Relaxed structures: Pb3Sn2S3Se2

In Pb3Sn2S3Se2, one Se atom in 6 (next to 6 Pb) was replaced by As, Sb or I. All runs used one cell of 30 atoms, in which the atoms and the lattice relaxed.

Pb3Sn2S3Se2 (Cm), relaxed in r2SCAN (VASP):
{"group": "Cm", "cell": {"a": 7.331, "b": 4.241, "c": 17.486, "beta": 97.94}, "sites": [["Pb", "2a", 0.1581, 0.5, 0.7975], ["Pb", "2a", 0.2541, 0, 0.5843], ["Pb", "2a", 0.458, 0, 0.1983], ["S", "2a", 0.0553, 0.5, 0.4851], ["S", "2a", 0.1591, 0, 0.2983], ["S", "2a", 0.2594, 0.5, 0.0988], ["Se", "2a", 0.3611, 0, 0.905], ["Se", "2a", 0.457, 0.5, 0.6913], ["Sn", "2a", 0.0592, 0, 0.0056], ["Sn", "2a", 0.3558, 0.5, 0.3914]]}

Pb3Sn2S3Se2 (Cm), relaxed in PBEsol (VASP):
{"group": "Cm", "cell": {"a": 7.239, "b": 4.191, "c": 17.279, "beta": 97.91}, "sites": [["Pb", "2a", 0.1584, 0.5, 0.7978], ["Pb", "2a", 0.2543, 0, 0.5841], ["Pb", "2a", 0.4586, 0, 0.1987], ["S", "2a", 0.0545, 0.5, 0.4844], ["S", "2a", 0.1584, 0, 0.2981], ["S", "2a", 0.2587, 0.5, 0.0988], ["Se", "2a", 0.3606, 0, 0.9052], ["Se", "2a", 0.4565, 0.5, 0.6909], ["Sn", "2a", 0.0604, 0, 0.0062], ["Sn", "2a", 0.3568, 0.5, 0.3915]]}

As substituting for Se (next to 6 Pb) in Pb3Sn2S3Se2 (Cm), 1 in 6, relaxed in r2SCAN (VASP) (doubtful: the cells may differ in a second way, such as a distortion that only some of them made, so their differences needn't come from the stated change):
30
Lattice="-3.7225 6.4475 0.0048 -3.6307 -6.3945 -0.0014 1.2399 -2.1423 17.2364" pbc="T T T"
Sn -3.834 2.038 0.012
Sn -3.763 -2.172 0.099
Sn -0.224 -0.128 0.098
S -2.655 -0.004 1.564
S -2.691 -4.084 1.742
S -2.826 4.434 1.746
Pb -5.119 -0.04 3.423
Pb -1.392 2.112 3.422
Pb -1.411 -2.158 3.453
S -3.723 -6.206 5.078
S -4.102 -2.127 5.08
S -3.983 2.297 5.143
Sn -2.507 -4.431 6.754
Sn -2.616 4.102 6.758
Sn -2.638 -0.032 6.884
S -5.011 0.11 8.294
S -1.574 2.095 8.294
S -1.548 -1.919 8.403
Pb -3.803 -2.078 10.177
Pb -0.282 -0.046 10.176
Pb -3.851 2.069 10.169
Se -2.667 -4.194 11.927
As -2.686 0.052 11.91
Se -2.739 4.361 11.931
Pb -1.452 -2.083 13.715
Pb -5.049 -0.006 13.699
Pb -1.453 2.071 13.698
Se -0.212 -4.232 15.63
Se -3.883 -2.026 15.584
Se -0.287 0.05 15.583

As substituting for Se (next to 6 Pb) in Pb3Sn2S3Se2 (Cm), 1 in 6, relaxed in PBEsol (VASP):
30
Lattice="-3.6062 6.246 -0.041 -3.6556 -6.2746 0.0215 1.2542 -2.1671 16.9813" pbc="T T T"
Sn -3.859 -2.094 0.086
Sn -0.219 0.008 0.085
Sn -3.839 2.074 0.055
S -2.629 -4.195 1.695
S -2.636 -0.009 1.688
S -2.62 4.138 1.653
Pb -1.422 -2.111 3.377
Pb -5.055 -0.044 3.355
Pb -1.395 2.069 3.354
S -3.817 2.037 5.031
S -3.843 -2.121 5.071
S -0.202 -0.019 5.071
Sn -2.589 4.121 6.633
Sn -2.629 -4.23 6.674
Sn -2.613 -0.048 6.653
S -1.433 -2.09 8.199
S -5.002 -0.062 8.176
S -1.405 2.014 8.175
Pb -3.772 1.961 9.933
Pb -3.782 -2.11 9.956
Pb -0.241 -0.065 9.956
Se -2.609 -4.236 11.736
As -2.601 -0.066 11.719
Se -2.593 4.102 11.695
Pb -1.427 -2.1 13.488
Pb -4.967 -0.072 13.462
Pb -1.413 1.98 13.462
Se -3.802 -2.17 15.391
Se -0.178 -0.078 15.391
Se -3.777 1.971 15.37

Sb substituting for Se (next to 6 Pb) in Pb3Sn2S3Se2 (Cm), 1 in 6, relaxed in r2SCAN (VASP) (doubtful: the cells may differ in a second way, such as a distortion that only some of them made, so their differences needn't come from the stated change):
30
Lattice="-3.6813 6.3762 -0.0247 -3.6803 -6.3756 0.0133 1.2599 -2.1768 17.4163" pbc="T T T"
Sn -3.907 2.14 0.01
Sn -3.896 -2.048 0.074
Sn -0.286 0.036 0.073
S -2.645 -0.045 1.707
S -2.654 -4.275 1.84
S -2.659 4.224 1.814
Pb -1.439 -2.134 3.416
Pb -5.139 0.009 3.388
Pb -1.445 2.142 3.387
S -3.958 -2.291 5.215
S -0.043 -0.031 5.214
S -3.941 2.201 5.213
Sn -2.664 -4.262 6.709
Sn -2.664 4.24 6.684
Sn -2.663 -0.012 6.913
S -1.506 -2.016 8.432
S -4.926 -0.045 8.429
S -1.503 1.932 8.429
Pb -3.871 -2.15 10.118
Pb -0.207 -0.035 10.117
Pb -3.883 2.101 10.121
Sb -2.646 -0.04 12.039
Se -2.641 -4.294 12.094
Se -2.646 4.205 12.069
Pb -5.164 -0.014 13.816
Pb -1.41 2.154 13.815
Pb -1.409 -2.183 13.853
Se -3.82 -2.134 15.864
Se -0.245 -0.07 15.864
Se -3.833 2.017 15.851

Sb substituting for Se (next to 6 Pb) in Pb3Sn2S3Se2 (Cm), 1 in 6, relaxed in PBEsol (VASP):
30
Lattice="-3.6272 6.2824 -0.0324 -3.6555 -6.2988 0.0172 1.2511 -2.1617 17.0555" pbc="T T T"
Sn -3.863 -2.09 0.118
Sn -0.228 0.008 0.117
Sn -3.853 2.09 0.085
S -2.646 -4.211 1.724
S -2.635 -0.019 1.699
S -2.627 4.177 1.691
Pb -1.426 -2.113 3.391
Pb -5.072 -0.032 3.371
Pb -1.405 2.085 3.371
S -3.868 -2.144 5.078
S -0.178 -0.013 5.077
S -3.847 2.081 5.052
Sn -2.611 4.146 6.624
Sn -2.626 -4.239 6.658
Sn -2.626 -0.034 6.679
S -1.461 -2.051 8.198
S -4.975 -0.044 8.18
S -1.442 1.996 8.179
Pb -3.837 -2.175 9.932
Pb -0.165 -0.055 9.931
Pb -3.837 2.064 9.918
Se -2.62 -4.241 11.785
Sb -2.616 -0.05 11.782
Se -2.612 4.14 11.752
Pb -1.385 -2.181 13.609
Pb -5.085 -0.049 13.589
Pb -1.381 2.089 13.588
Se -3.796 -2.124 15.502
Se -0.228 -0.064 15.502
Se -3.78 1.968 15.486

I substituting for Se (next to 6 Pb) in Pb3Sn2S3Se2 (Cm), 1 in 6, relaxed in r2SCAN (VASP) (doubtful: the cells may differ in a second way, such as a distortion that only some of them made, so their differences needn't come from the stated change):
30
Lattice="-3.7403 6.4784 0.0981 -3.5614 -6.3751 -0.0481 1.1314 -1.9542 17.758" pbc="T T T"
Sn -3.917 -1.959 0.186
Sn -0.288 0.136 0.185
Sn -3.96 2.307 0.266
S -2.552 -4.319 1.72
S -2.612 -0.028 1.744
S -2.666 4.253 1.817
Pb -1.47 -2.004 3.542
Pb -5.15 0.208 3.602
Pb -1.546 2.288 3.601
S -3.817 -2.127 5.241
S -0.191 -0.033 5.24
S -3.886 2.18 5.284
Sn -2.735 -3.978 6.893
Sn -2.79 0.282 6.985
Sn -2.869 4.582 6.991
S -1.445 -2.046 8.512
S -5.058 0.035 8.581
S -1.442 2.123 8.58
Pb -3.608 -6.224 10.243
Pb -4.048 -2.159 10.292
Pb -4.087 2.529 10.393
Se -2.624 -4.177 12.229
I -2.686 0.104 12.273
Se -2.751 4.388 12.327
Pb -1.406 -2.112 14.38
Pb -5.356 0.271 14.379
Pb -1.495 2.5 14.378
Se -3.871 -1.925 16.133
Se -0.335 0.116 16.133
Se -3.943 2.281 16.173

I substituting for Se (next to 6 Pb) in Pb3Sn2S3Se2 (Cm), 1 in 6, relaxed in PBEsol (VASP):
30
Lattice="-3.6182 6.2669 0.053 -3.565 -6.2362 -0.0255 1.1472 -1.9816 17.616" pbc="T T T"
Sn -3.797 -2.064 0.156
Sn -0.215 0.004 0.155
Sn -3.814 2.102 0.234
S -2.605 -4.144 1.751
S -2.606 0.01 1.761
S -2.628 4.199 1.804
Pb -1.416 -2.05 3.496
Pb -5.012 0.047 3.524
Pb -1.435 2.112 3.524
S -3.818 -2.054 5.232
S -0.212 0.029 5.232
S -3.837 2.144 5.268
Sn -2.614 -4.112 6.818
Sn -2.633 0.058 6.864
Sn -2.65 4.223 6.87
S -1.452 -1.986 8.461
S -4.974 0.065 8.491
S -1.468 2.089 8.491
Pb -3.927 -2.18 10.179
Pb -0.047 0.06 10.178
Pb -3.946 2.333 10.209
Se -2.631 -4.084 12.159
I -2.647 0.083 12.185
Se -2.663 4.253 12.211
Pb -1.354 -2.155 14.194
Pb -5.24 0.111 14.22
Pb -1.373 2.344 14.219
Se -3.821 -1.916 16.029
Se -0.327 0.101 16.028
Se -3.838 2.147 16.061
